La2RhPt3Si4 (P-4m2)

The starting structure is a calculated one from the Alexandria database (agm004515113).

Our DFT code relaxed the cell in r2SCAN, with our DFT code's soft PAW datasets, plane waves to 500 eV, Gaussian smearing of 0.1 eV. A copy was also relaxed with PBEsol (our DFT code), the machine-learned potential PET-OMAD-S and the hybrid HSE06 (our DFT code).

Computing times, on virtual CPUs of a shared AMD EPYC server
Method | k-points | One run
r2SCAN (our DFT code) | 7×7×3 | 58 s on 1 CPU
r2SCAN (VASP) | 7×7×3 | not given
PBEsol (our DFT code) | 7×7×3 | 35 s on 1 CPU
TPSS (Quantum ESPRESSO) | 7×7×3 | not given
HSE06 (our DFT code) | 7×7×3 | 65 s on 8 CPUs
PET-OMAD-S | n/a | under 1 s on 1 CPU
One run is the wall time to compute the 10-atom cell from scratch, at fixed geometry with those k-points, plus any analysis of its bands, orbitals and charges, which differs between methods.

HSE06 tends to make a metal's bands too wide and its moments too large, so a GGA is often nearer to measurement. The density of states is a broadened average over interpolated bands, and can be 20% or more from the value at the Fermi level itself. A review of the runs doubts the density of states, as the average over energy may be far from the value at the Fermi level itself, and can even change the other way.

The crystal is tetragonal (P-4m2). Its primitive cell in fractional coordinates:
a, b, c = 4.25, 4.25, 9.994 Å; α, β, γ = 90°, 90°, 90°
Si 0.5 0.5 0.5
Si 0 0 0.5
Si 0 0.5 0.8725
Si 0.5 0 0.1275
Rh 0 0 0
La 0 0.5 0.2564
La 0.5 0 0.7436
Pt 0.5 0.5 0
Pt 0 0.5 0.6221
Pt 0.5 0 0.3779

At 0 K, PBEsol finds no imaginary vibration at the zone centre.

Property | Method and value
Formation energy (eV/atom) | r2SCAN gives −1.186, PBEsol gives −1.160, PET-OMAD-S gives −1.150, HSE06 gives −1.270
Bulk modulus (GPa) | PBEsol gives 158, PET-OMAD-S gives 145, HSE06 gives 159
Density of states within 0.4 eV of E_F (states/eV per atom) | r2SCAN gives 0.49, PBEsol gives 0.52, HSE06 gives 0.38
Shear modulus (GPa) | PBEsol gives 48, PET-OMAD-S gives 51, HSE06 gives 75